Relaxed structures: GdCo3B2

A uniaxial stress strained GdCo3B2 along [0001]. Positive strain is tensile. The atoms and the rest of the lattice relaxed, so that the only stress is the imposed one.

GdCo3B2 (P6/mmm), -3% uniaxial strain along [0001], spin-polarized, relaxed in PBEsol (VASP):
{"group": "P6/mmm", "cell": {"a": 5.023, "c": 2.877}, "sites": [["B", "2c", "1/3", "2/3", 0], ["Co", "3g", 0, 0.5, 0.5], ["Gd", "1a", 0, 0, 0]]}

GdCo3B2 (P6/mmm), -1.5% uniaxial strain along [0001], spin-polarized, relaxed in PBEsol (VASP):
{"group": "P6/mmm", "cell": {"a": 4.997, "c": 2.921}, "sites": [["B", "2c", "1/3", "2/3", 0], ["Co", "3g", 0, 0.5, 0.5], ["Gd", "1a", 0, 0, 0]]}

GdCo3B2 (P6/mmm), +1.5% uniaxial strain along [0001], spin-polarized, relaxed in PBEsol (VASP):
{"group": "P6/mmm", "cell": {"a": 4.949, "c": 3.01}, "sites": [["B", "2c", "1/3", "2/3", 0], ["Co", "3g", 0, 0.5, 0.5], ["Gd", "1a", 0, 0, 0]]}

GdCo3B2 (P6/mmm), +3% uniaxial strain along [0001], spin-polarized, relaxed in PBEsol (VASP):
{"group": "P6/mmm", "cell": {"a": 4.926, "c": 3.054}, "sites": [["B", "2c", "1/3", "2/3", 0], ["Co", "3g", 0, 0.5, 0.5], ["Gd", "1a", 0, 0, 0]]}

GdCo3B2 (P6/mmm), +3% uniaxial strain along [0001], other dimensions held, spin-polarized, relaxed in PBEsol (VASP):
{"group": "P6/mmm", "cell": {"a": 4.973, "c": 3.054}, "sites": [["B", "2c", "1/3", "2/3", 0], ["Co", "3g", 0, 0.5, 0.5], ["Gd", "1a", 0, 0, 0]]}
